Relaxed structures: Y2Si2O7

A uniaxial stress strained Y2Si2O7 along [110]. Positive strain is tensile. The atoms and the rest of the lattice relaxed, so that the only stress is the imposed one.

Y2Si2O7 (Fd-3m), relaxed in BLYP (VASP):
{"group": "Fd-3m", "origin": 2, "cell": {"a": 9.777}, "sites": [["O", "8b", 0.125, 0.125, 0.625], ["O", "48f", 0.0702, 0.375, 0.375], ["Si", "16c", 0, 0, 0], ["Y", "16d", 0, 0, 0.5]]}

Y2Si2O7 (Fd-3m), -1% uniaxial strain along [110], relaxed in r2SCAN (VASP):
{"group": "Imma", "cell": {"a": 6.733, "b": 6.82, "c": 9.641}, "sites": [["O", "4e", 0, 0.25, 0.0695], ["O", "4e", 0, 0.25, 0.3763], ["O", "4e", 0, 0.25, 0.6812], ["O", "16j", 0.1947, 0.0555, 0.875], ["Si", "4a", 0, 0, 0], ["Si", "4d", 0.25, 0.25, 0.75], ["Y", "4b", 0, 0, 0.5], ["Y", "4c", 0.25, 0.25, 0.25]]}

Y2Si2O7 (Fd-3m), -1% uniaxial strain along [110], relaxed in PBEsol (Quantum ESPRESSO):
{"group": "Imma", "cell": {"a": 6.722, "b": 6.808, "c": 9.625}, "sites": [["O", "4e", 0, 0.25, 0.0703], ["O", "4e", 0, 0.25, 0.3763], ["O", "4e", 0, 0.25, 0.6802], ["O", "16j", 0.1956, 0.0546, 0.875], ["Si", "4a", 0, 0, 0], ["Si", "4d", 0.25, 0.25, 0.75], ["Y", "4b", 0, 0, 0.5], ["Y", "4c", 0.25, 0.25, 0.25]]}

Y2Si2O7 (Fd-3m), -0.5% uniaxial strain along [110], relaxed in r2SCAN (VASP):
{"group": "Imma", "cell": {"a": 6.767, "b": 6.81, "c": 9.629}, "sites": [["O", "4e", 0, 0.25, 0.0695], ["O", "4e", 0, 0.25, 0.3757], ["O", "4e", 0, 0.25, 0.6809], ["O", "16j", 0.1946, 0.0555, 0.875], ["Si", "4a", 0, 0, 0], ["Si", "4d", 0.25, 0.25, 0.75], ["Y", "4b", 0, 0, 0.5], ["Y", "4c", 0.25, 0.25, 0.25]]}

Y2Si2O7 (Fd-3m), -0.5% uniaxial strain along [110], relaxed in PBEsol (Quantum ESPRESSO):
{"group": "Imma", "cell": {"a": 6.756, "b": 6.799, "c": 9.613}, "sites": [["O", "4e", 0, 0.25, 0.0704], ["O", "4e", 0, 0.25, 0.3757], ["O", "4e", 0, 0.25, 0.6799], ["O", "16j", 0.1955, 0.0546, 0.875], ["Si", "4a", 0, 0, 0], ["Si", "4d", 0.25, 0.25, 0.75], ["Y", "4b", 0, 0, 0.5], ["Y", "4c", 0.25, 0.25, 0.25]]}

Y2Si2O7 (Fd-3m), +0.5% uniaxial strain along [110], relaxed in r2SCAN (VASP):
{"group": "Imma", "cell": {"a": 6.791, "b": 6.835, "c": 9.606}, "sites": [["O", "4e", 0, 0.25, 0.0698], ["O", "4e", 0, 0.25, 0.3757], ["O", "4e", 0, 0.25, 0.6806], ["O", "16j", 0.1945, 0.0557, 0.875], ["Si", "4a", 0, 0, 0], ["Si", "4d", 0.25, 0.25, 0.75], ["Y", "4b", 0, 0, 0.5], ["Y", "4c", 0.25, 0.25, 0.25]]}

Y2Si2O7 (Fd-3m), +0.5% uniaxial strain along [110], relaxed in PBEsol (Quantum ESPRESSO):
{"group": "Imma", "cell": {"a": 6.78, "b": 6.823, "c": 9.591}, "sites": [["O", "4e", 0, 0.25, 0.0706], ["O", "4e", 0, 0.25, 0.3757], ["O", "4e", 0, 0.25, 0.6797], ["O", "16j", 0.1953, 0.0548, 0.875], ["Si", "4a", 0, 0, 0], ["Si", "4d", 0.25, 0.25, 0.75], ["Y", "4b", 0, 0, 0.5], ["Y", "4c", 0.25, 0.25, 0.25]]}

Y2Si2O7 (Fd-3m), +1% uniaxial strain along [110], relaxed in r2SCAN (VASP):
{"group": "Imma", "cell": {"a": 6.782, "b": 6.869, "c": 9.595}, "sites": [["O", "4e", 0, 0.25, 0.0702], ["O", "4e", 0, 0.25, 0.3763], ["O", "4e", 0, 0.25, 0.6806], ["O", "16j", 0.1944, 0.0558, 0.8751], ["Si", "4a", 0, 0, 0], ["Si", "4d", 0.25, 0.25, 0.75], ["Y", "4b", 0, 0, 0.5], ["Y", "4c", 0.25, 0.25, 0.25]]}

Y2Si2O7 (Fd-3m), +1% uniaxial strain along [110], relaxed in PBEsol (Quantum ESPRESSO):
{"group": "Imma", "cell": {"a": 6.771, "b": 6.857, "c": 9.579}, "sites": [["O", "4e", 0, 0.25, 0.0709], ["O", "4e", 0, 0.25, 0.3763], ["O", "4e", 0, 0.25, 0.6797], ["O", "16j", 0.1953, 0.0549, 0.875], ["Si", "4a", 0, 0, 0], ["Si", "4d", 0.25, 0.25, 0.75], ["Y", "4b", 0, 0, 0.5], ["Y", "4c", 0.25, 0.25, 0.25]]}

Y2Si2O7 (Fd-3m), +1% uniaxial strain along [110], relaxed in BLYP (VASP):
{"group": "Imma", "cell": {"a": 6.893, "b": 6.983, "c": 9.757}, "sites": [["O", "4e", 0, 0.25, 0.0711], ["O", "4e", 0, 0.25, 0.3763], ["O", "4e", 0, 0.25, 0.68], ["O", "16j", 0.1952, 0.0551, 0.8751], ["Si", "4a", 0, 0, 0], ["Si", "4d", 0.25, 0.25, 0.75], ["Y", "4b", 0, 0, 0.5], ["Y", "4c", 0.25, 0.25, 0.25]]}

Y2Si2O7 (Fd-3m), +1% uniaxial strain along [110], other dimensions held, relaxed in r2SCAN (VASP):
{"group": "Imma", "cell": {"a": 6.801, "b": 6.869, "c": 9.618}, "sites": [["O", "4e", 0, 0.25, 0.07], ["O", "4e", 0, 0.25, 0.376], ["O", "4e", 0, 0.25, 0.6806], ["O", "16j", 0.1944, 0.0558, 0.8751], ["Si", "4a", 0, 0, 0], ["Si", "4d", 0.25, 0.25, 0.75], ["Y", "4b", 0, 0, 0.5], ["Y", "4c", 0.25, 0.25, 0.25]]}

Y2Si2O7 (Fd-3m), +1% uniaxial strain along [110], other dimensions held, relaxed in PBEsol (Quantum ESPRESSO):
{"group": "Imma", "cell": {"a": 6.79, "b": 6.857, "c": 9.602}, "sites": [["O", "4e", 0, 0.25, 0.0708], ["O", "4e", 0, 0.25, 0.376], ["O", "4e", 0, 0.25, 0.6797], ["O", "16j", 0.1953, 0.0549, 0.875], ["Si", "4a", 0, 0, 0], ["Si", "4d", 0.25, 0.25, 0.75], ["Y", "4b", 0, 0, 0.5], ["Y", "4c", 0.25, 0.25, 0.25]]}
